Relaxed structures: WRh2Cu

In WRh2Cu, every Rh atom was replaced by Ru, Ag or Pt. Each began in the structure of WRh2Cu, and the atoms and the lattice relaxed within its symmetry.

WRh2Cu (Pmmm), relaxed in PBEsol (our DFT code):
{"group": "Pmmm", "cell": {"a": 2.746, "b": 3.61, "c": 5.456}, "sites": [["Cu", "1c", 0, 0, 0.5], ["Rh", "2t", 0.5, 0.5, 0.2568], ["W", "1a", 0, 0, 0]]}

WRh2Cu (Pmmm), relaxed in SOGGA11 (VASP):
{"group": "Pmmm", "cell": {"a": 2.773, "b": 3.652, "c": 5.578}, "sites": [["Cu", "1c", 0, 0, 0.5], ["Rh", "2t", 0.5, 0.5, 0.2521], ["W", "1a", 0, 0, 0]]}

WRh2Cu (Pmmm), relaxed in optB88-vdW (VASP):
{"group": "Pmmm", "cell": {"a": 2.778, "b": 3.647, "c": 5.527}, "sites": [["Cu", "1c", 0, 0, 0.5], ["Rh", "2t", 0.5, 0.5, 0.2557], ["W", "1a", 0, 0, 0]]}

WRh2Cu (Pmmm), relaxed in r2SCAN+D3(BJ)-ATM (our DFT code):
{"group": "Pmmm", "cell": {"a": 2.754, "b": 3.605, "c": 5.487}, "sites": [["Cu", "1c", 0, 0, 0.5], ["Rh", "2t", 0.5, 0.5, 0.257], ["W", "1a", 0, 0, 0]]}

WRh2Cu (Pmmm), relaxed in HSE06 (our DFT code):
{"group": "Pmmm", "cell": {"a": 2.748, "b": 3.592, "c": 5.519}, "sites": [["Cu", "1c", 0, 0, 0.5], ["Rh", "2t", 0.5, 0.5, 0.2549], ["W", "1a", 0, 0, 0]]}

WRh2Cu (Pmmm), relaxed in AM05 (SIESTA):
{"group": "Pmmm", "cell": {"a": 2.745, "b": 3.608, "c": 5.453}, "sites": [["Cu", "1c", 0, 0, 0.5], ["Rh", "2t", 0.5, 0.5, 0.2568], ["W", "1a", 0, 0, 0]]}

WRu2Cu (started in Pmmm), relaxed in PBEsol (our DFT code):
{"group": "P4/mmm", "cell": {"a": 3.099, "c": 5.641}, "sites": [["Cu", "1b", 0, 0, 0.5], ["Ru", "2h", 0.5, 0.5, 0.2601], ["W", "1a", 0, 0, 0]]}

WRu2Cu (Pmmm), relaxed in SOGGA11 (VASP):
{"group": "Pmmm", "cell": {"a": 3.135, "b": 3.139, "c": 5.747}, "sites": [["Cu", "1c", 0, 0, 0.5], ["Ru", "2t", 0.5, 0.5, 0.2537], ["W", "1a", 0, 0, 0]]}

WRu2Cu (Pmmm), relaxed in optB88-vdW (VASP):
{"group": "Pmmm", "cell": {"a": 3.13, "b": 3.132, "c": 5.704}, "sites": [["Cu", "1c", 0, 0, 0.5], ["Ru", "2t", 0.5, 0.5, 0.2582], ["W", "1a", 0, 0, 0]]}

WRu2Cu (Pmmm), relaxed in r2SCAN+D3(BJ)-ATM (our DFT code):
{"group": "Pmmm", "cell": {"a": 3.104, "b": 3.105, "c": 5.662}, "sites": [["Cu", "1c", 0, 0, 0.5], ["Ru", "2t", 0.5, 0.5, 0.2594], ["W", "1a", 0, 0, 0]]}

WRu2Cu (started in Pmmm), relaxed in HSE06 (our DFT code):
{"group": "P4/mmm", "cell": {"a": 3.1, "c": 5.676}, "sites": [["Cu", "1b", 0, 0, 0.5], ["Ru", "2h", 0.5, 0.5, 0.2557], ["W", "1a", 0, 0, 0]]}

WRu2Cu (Pmmm), relaxed in AM05 (SIESTA):
{"group": "Pmmm", "cell": {"a": 3.093, "b": 3.097, "c": 5.64}, "sites": [["Cu", "1c", 0, 0, 0.5], ["Ru", "2t", 0.5, 0.5, 0.2602], ["W", "1a", 0, 0, 0]]}

WAg2Cu (Pmmm), unstable to distortion according to a learned potential, relaxed in PBEsol (our DFT code):
{"group": "Pmmm", "cell": {"a": 2.642, "b": 4.127, "c": 5.54}, "sites": [["Ag", "2t", 0.5, 0.5, 0.254], ["Cu", "1c", 0, 0, 0.5], ["W", "1a", 0, 0, 0]]}

WAg2Cu (Pmmm), unstable to distortion according to a learned potential, relaxed in optB88-vdW (VASP):
{"group": "Pmmm", "cell": {"a": 2.662, "b": 4.204, "c": 5.636}, "sites": [["Ag", "2t", 0.5, 0.5, 0.2535], ["Cu", "1c", 0, 0, 0.5], ["W", "1a", 0, 0, 0]]}

WAg2Cu (Pmmm), unstable to distortion according to a learned potential, relaxed in r2SCAN+D3(BJ)-ATM (our DFT code):
{"group": "Pmmm", "cell": {"a": 2.642, "b": 4.17, "c": 5.556}, "sites": [["Ag", "2t", 0.5, 0.5, 0.254], ["Cu", "1c", 0, 0, 0.5], ["W", "1a", 0, 0, 0]]}

WAg2Cu (Pmmm), unstable to distortion according to a learned potential, relaxed in HSE06 (our DFT code):
{"group": "Pmmm", "cell": {"a": 2.651, "b": 4.169, "c": 5.673}, "sites": [["Ag", "2t", 0.5, 0.5, 0.2522], ["Cu", "1c", 0, 0, 0.5], ["W", "1a", 0, 0, 0]]}

WPt2Cu (Pmmm), relaxed in PBEsol (our DFT code):
{"group": "Pmmm", "cell": {"a": 2.742, "b": 3.854, "c": 5.385}, "sites": [["Cu", "1c", 0, 0, 0.5], ["Pt", "2t", 0.5, 0.5, 0.2503], ["W", "1a", 0, 0, 0]]}

WPt2Cu (Pmmm), relaxed in optB88-vdW (VASP):
{"group": "Pmmm", "cell": {"a": 2.779, "b": 3.895, "c": 5.465}, "sites": [["Cu", "1c", 0, 0, 0.5], ["Pt", "2t", 0.5, 0.5, 0.2498], ["W", "1a", 0, 0, 0]]}

WPt2Cu (Pmmm), relaxed in r2SCAN+D3(BJ)-ATM (our DFT code):
{"group": "Pmmm", "cell": {"a": 2.749, "b": 3.863, "c": 5.404}, "sites": [["Cu", "1c", 0, 0, 0.5], ["Pt", "2t", 0.5, 0.5, 0.2505], ["W", "1a", 0, 0, 0]]}

WPt2Cu (Pmmm), relaxed in HSE06 (our DFT code):
{"group": "Pmmm", "cell": {"a": 2.749, "b": 3.852, "c": 5.43}, "sites": [["Cu", "1c", 0, 0, 0.5], ["Pt", "2t", 0.5, 0.5, 0.2489], ["W", "1a", 0, 0, 0]]}

WPt2Cu (Pmmm), held on the lattice of WRh2Cu, relaxed in r2SCAN (our DFT code):
{"group": "Pmmm", "cell": {"a": 2.76, "b": 3.611, "c": 5.499}, "sites": [["Cu", "1c", 0, 0, 0.5], ["Pt", "2t", 0.5, 0.5, 0.2529], ["W", "1a", 0, 0, 0]]}

WPt2Cu (Pmmm), held on the lattice of WRh2Cu, relaxed in PBEsol (our DFT code):
{"group": "Pmmm", "cell": {"a": 2.746, "b": 3.61, "c": 5.456}, "sites": [["Cu", "1c", 0, 0, 0.5], ["Pt", "2t", 0.5, 0.5, 0.2528], ["W", "1a", 0, 0, 0]]}

WPt2Cu (Pmmm), held on the lattice of WRh2Cu, relaxed in optB88-vdW (VASP):
{"group": "Pmmm", "cell": {"a": 2.778, "b": 3.647, "c": 5.527}, "sites": [["Cu", "1c", 0, 0, 0.5], ["Pt", "2t", 0.5, 0.5, 0.2525], ["W", "1a", 0, 0, 0]]}

WPt2Cu (Pmmm), held on the lattice of WRh2Cu, relaxed in r2SCAN+D3(BJ)-ATM (our DFT code):
{"group": "Pmmm", "cell": {"a": 2.754, "b": 3.605, "c": 5.487}, "sites": [["Cu", "1c", 0, 0, 0.5], ["Pt", "2t", 0.5, 0.5, 0.2531], ["W", "1a", 0, 0, 0]]}

WPt2Cu (Pmmm), held on the lattice of WRh2Cu, relaxed in HSE06 (our DFT code):
{"group": "Pmmm", "cell": {"a": 2.748, "b": 3.592, "c": 5.519}, "sites": [["Cu", "1c", 0, 0, 0.5], ["Pt", "2t", 0.5, 0.5, 0.2513], ["W", "1a", 0, 0, 0]]}
